Relaxed structures: YScAlIn3Te6

The Sc and In atoms of YScAlIn3Te6 were arranged in different patterns on the sites that they share. All patterns used one cell of 24 atoms with 8 of these sites, and the atoms and the lattice relaxed.

YScAlIn3Te6 (C2), C2 order with 40% unlike pairs, relaxed in r2SCAN (VASP):
{"group": "C2", "cell": {"a": 7.452, "b": 12.846, "c": 8.272, "beta": 107.44}, "sites": [["Al", "2a", 0, 0.3329, 0], ["In", "2b", 0, 0.1559, 0.5], ["In", "2b", 0, 0.5064, 0.5], ["In", "2b", 0, 0.8376, 0.5], ["Sc", "2a", 0, 0.6685, 0], ["Te", "4c", 0.2152, 0.4941, 0.2017], ["Te", "4c", 0.2344, 0.1788, 0.2052], ["Te", "4c", 0.2467, 0.3273, 0.7845], ["Y", "2a", 0, 0.9984, 0]]}

YScAlIn3Te6 (C2), C2 order with 40% unlike pairs, relaxed in PBEsol (GPAW):
{"group": "C2", "cell": {"a": 7.32, "b": 12.652, "c": 8.049, "beta": 107.75}, "sites": [["Al", "2a", 0, 0.332, 0], ["In", "2b", 0, 0.154, 0.5], ["In", "2b", 0, 0.5071, 0.5], ["In", "2b", 0, 0.8388, 0.5], ["Sc", "2a", 0, 0.6696, 0], ["Te", "4c", 0.2172, 0.4955, 0.2067], ["Te", "4c", 0.238, 0.1775, 0.2117], ["Te", "4c", 0.2459, 0.3272, 0.7786], ["Y", "2a", 0, 0.9981, 0]]}

YScAlIn3Te6 (C2), C2 order with 53% unlike pairs, relaxed in r2SCAN (VASP):
{"group": "C2", "cell": {"a": 7.813, "b": 13.468, "c": 7.642, "beta": 112.02}, "sites": [["Al", "2a", 0, 0.3317, 0], ["In", "2a", 0, 0.6711, 0], ["In", "2b", 0, 0.1599, 0.5], ["In", "2b", 0, 0.5099, 0.5], ["Sc", "2b", 0, 0.8304, 0.5], ["Te", "4c", 0.2272, 0.1868, 0.2267], ["Te", "4c", 0.2364, 0.8396, 0.266], ["Te", "4c", 0.2473, 0.4731, 0.2291], ["Y", "2a", 0, 0.9982, 0]]}

YScAlIn3Te6 (C2), C2 order with 53% unlike pairs, relaxed in PBEsol (GPAW):
{"group": "C2", "cell": {"a": 7.701, "b": 13.193, "c": 7.322, "beta": 110.55}, "sites": [["Al", "2a", 0, 0.3336, 0], ["In", "2a", 0, 0.6702, 0], ["In", "2b", 0, 0.1573, 0.5], ["In", "2b", 0, 0.5094, 0.5], ["Sc", "2b", 0, 0.8304, 0.5], ["Te", "4c", 0.2352, 0.1834, 0.2338], ["Te", "4c", 0.2432, 0.8386, 0.2573], ["Te", "4c", 0.2496, 0.9774, 0.7602], ["Y", "2a", 0, 0.0002, 0]]}

YScAlIn3Te6 (C2), C2 order with 47% unlike pairs, relaxed in r2SCAN (VASP):
{"group": "C2", "cell": {"a": 15.038, "b": 13.211, "c": 7.983, "beta": 100.68}, "sites": [["Al", "4c", 0.2079, 0.1106, 0.6978], ["In", "2a", 0, 0.0456, 0], ["In", "2a", 0, 0.4422, 0], ["In", "2a", 0, 0.773, 0], ["In", "2b", 0, 0.8891, 0.5], ["In", "4c", 0.2417, 0.4198, 0.7636], ["Sc", "2b", 0, 0.2498, 0.5], ["Sc", "2b", 0, 0.572, 0.5], ["Te", "4c", 0.1086, 0.4049, 0.3934], ["Te", "4c", 0.1104, 0.0884, 0.3827], ["Te", "4c", 0.1135, 0.6131, 0.8312], ["Te", "4c", 0.1214, 0.2378, 0.8698], ["Te", "4c", 0.147, 0.7053, 0.3689], ["Te", "4c", 0.1721, 0.9367, 0.8258], ["Y", "4c", 0.2364, 0.2477, 0.2677]]}

YScAlIn3Te6 (C2), C2 order with 47% unlike pairs, relaxed in PBEsol (GPAW):
{"group": "C2", "cell": {"a": 14.76, "b": 12.742, "c": 7.842, "beta": 101.35}, "sites": [["Al", "4c", 0.2084, 0.1087, 0.7055], ["In", "2a", 0, 0.0473, 0], ["In", "2a", 0, 0.443, 0], ["In", "2a", 0, 0.7819, 0], ["In", "2b", 0, 0.8742, 0.5], ["In", "4c", 0.2403, 0.4221, 0.7643], ["Sc", "2b", 0, 0.2485, 0.5], ["Sc", "2b", 0, 0.5807, 0.5], ["Te", "4c", 0.1078, 0.0781, 0.3837], ["Te", "4c", 0.1102, 0.4099, 0.3936], ["Te", "4c", 0.1146, 0.6164, 0.8384], ["Te", "4c", 0.1165, 0.2419, 0.8717], ["Te", "4c", 0.1469, 0.7115, 0.3652], ["Te", "4c", 0.1661, 0.9292, 0.8303], ["Y", "4c", 0.2313, 0.2445, 0.2677]]}

YScAlIn3Te6 (P1), relaxed in PBEsol (GPAW):
24
Lattice="-7.6118 0.2562 -0.116 1.6054 -6.16 7.3693 1.1705 6.4406 7.6684" pbc="T T T"
Y -7.437 0.222 0.246
Te -2.485 0.165 1.982
In -1.106 -2.389 3.633
Sc -4.868 0.046 3.718
In -1.141 2.673 3.755
Te 0.117 0.065 5.318
Te -3.797 2.202 5.275
Te -3.647 -2.189 5.419
Te -0.25 4.806 6.001
Te 0.433 -3.88 6.278
Y -2.566 0.151 7.007
In -6.293 2.519 7.27
Al 0.696 -1.521 7.366
Sc -2.233 -3.918 7.527
Al -2.372 4.798 7.92
Te -5.086 -0.13 8.704
Te -1.621 2.383 8.88
Te -1.316 -1.625 9.115
Te -4.363 -4.045 9.412
Te -4.741 4.499 9.474
In -3.809 1.993 11.116
In 0.477 0.78 11.157
In -3.736 -1.5 11.322
Te -2.08 0.325 13.591
